Relaxed structures: LaTi2B2

In LaTi2B2, every La atom was replaced by Y or Ce. Each began in the structure of LaTi2B2, and the atoms and the lattice relaxed within its symmetry.

LaTi2B2 (I4/mmm), relaxed in PBEsol (VASP):
{"group": "I4/mmm", "cell": {"a": 3.856, "c": 10.845}, "sites": [["B", "4e", 0, 0, 0.365], ["La", "2a", 0, 0, 0], ["Ti", "4d", 0, 0.5, 0.25]]}

LaTi2B2 (I4/mmm), relaxed in TM (VASP):
{"group": "I4/mmm", "cell": {"a": 3.894, "c": 10.917}, "sites": [["B", "4e", 0, 0, 0.3627], ["La", "2a", 0, 0, 0], ["Ti", "4d", 0, 0.5, 0.25]]}

CeTi2B2 (I4/mmm), relaxed in PBEsol (VASP):
{"group": "I4/mmm", "cell": {"a": 3.757, "c": 9.841}, "sites": [["B", "4e", 0, 0, 0.4101], ["Ce", "2a", 0, 0, 0], ["Ti", "4d", 0, 0.5, 0.25]]}

YTi2B2 (I4/mmm), held on the lattice of LaTi2B2, relaxed in r2SCAN (VASP):
{"group": "I4/mmm", "cell": {"a": 3.935, "c": 11.121}, "sites": [["B", "4e", 0, 0, 0.361], ["Ti", "4d", 0, 0.5, 0.25], ["Y", "2a", 0, 0, 0]]}

YTi2B2 (I4/mmm), held on the lattice of LaTi2B2, relaxed in PBEsol (VASP):
{"group": "I4/mmm", "cell": {"a": 3.856, "c": 10.846}, "sites": [["B", "4e", 0, 0, 0.3749], ["Ti", "4d", 0, 0.5, 0.25], ["Y", "2a", 0, 0, 0]]}

YTi2B2 (I4/mmm), held on the lattice of LaTi2B2, relaxed in TM (VASP):
{"group": "I4/mmm", "cell": {"a": 3.893, "c": 10.92}, "sites": [["B", "4e", 0, 0, 0.3713], ["Ti", "4d", 0, 0.5, 0.25], ["Y", "2a", 0, 0, 0]]}
